Relaxed structures: ZnZr2

In ZnZr2, a fraction x of the Zn atoms was replaced by Ag. Every composition used one cell of 6 atoms with 2 of these sites, and the atoms and the lattice relaxed.

ZnZr2 (Fmmm), relaxed in PBE (VASP):
{"group": "Fmmm", "cell": {"a": 4.651, "b": 4.657, "c": 11.375}, "sites": [["Zn", "4a", 0, 0, 0], ["Zr", "8i", 0, 0, 0.3433]]}
